Relaxed structures: PtSb2

In PtSb2, every Sb atom was replaced by P or As. Each began in the structure of PtSb2, and the atoms and the lattice relaxed within its symmetry.

PtSb2 (Pa-3), relaxed in LDA (GPAW):
{"group": "Pa-3", "cell": {"a": 6.408}, "sites": [["Pt", "4a", 0, 0, 0], ["Sb", "8c", 0.1255, 0.6255, 0.8745]]}

PtP2 (Pa-3), relaxed in PBE (VASP):
{"group": "Pa-3", "cell": {"a": 5.749}, "sites": [["P", "8c", 0.1102, 0.6102, 0.8898], ["Pt", "4a", 0, 0, 0]]}
